MgSn5 (Cmmm)

This crystal was modelled from AgSn5 (Cmmm) by replacing Ag by Mg.

Method
PBEsol: plane-wave DFT, gave the structure
HSE06: hybrid DFT, relaxed for itself
PET-OMat-S: machine-learned potential, relaxed for itself
r2SCAN: meta-GGA DFT, relaxed for itself

Computing times, on virtual CPUs of a shared AMD EPYC server
Method | k-points | One run
PBEsol | 9×9×10 | 68 s on 1 CPU
r2SCAN | 9×9×10 | 73 s on 1 CPU
HSE06 | 7×7×8 | 82 s on 8 CPUs
PET-OMat-S | n/a | under 1 s on 1 CPU
One run is the wall time to compute the 6-atom cell from scratch, at fixed geometry with those k-points, plus any analysis of its bands, orbitals and charges, which differs between methods.

PBEsol: This metal's shear constants change too much with the k-mesh or smearing to give. HSE06 tends to make a metal's bands too wide and its moments too large, so a GGA is often nearer to measurement. The density of states is a broadened average over interpolated bands, and can be 20% or more from the value at the Fermi level itself.

Properties
Property | PBEsol | HSE06 | PET-OMat-S | r2SCAN
Formation energy (eV/atom) | −0.055 | 0.091 | −0.009 | 0.142
Volume per atom (Å³) | 25.47 | 26.05 | 26.72 | 26.08
Bulk modulus (GPa) | 53 | n/a | 42 | n/a
Density of states at E_F (states/eV per atom) | 0.46 | 0.43 | n/a | 0.45
Highest phonon at Γ (cm⁻¹) | 152 | 154 | 145 | 146

It has no band gap in PBEsol, and the states at the Fermi level are mainly Sn p. It has none in HSE06 either.

Stability
At 0 K, PBEsol finds no imaginary vibration at the zone centre, though r2SCAN finds it unstable, with imaginary vibration at the zone centre (down to 33i cm⁻¹).

Structure
The crystal is orthorhombic, Cmmm (No. 65), with a = 4.628 Å, b = 14.500 Å, c = 4.555 Å. Its sites are Mg 2a (0, 0, 0); Sn 2c (0, 1/2, 1/2), 4i (0, 0.3371, 0), 4j (0, 0.1640, 1/2).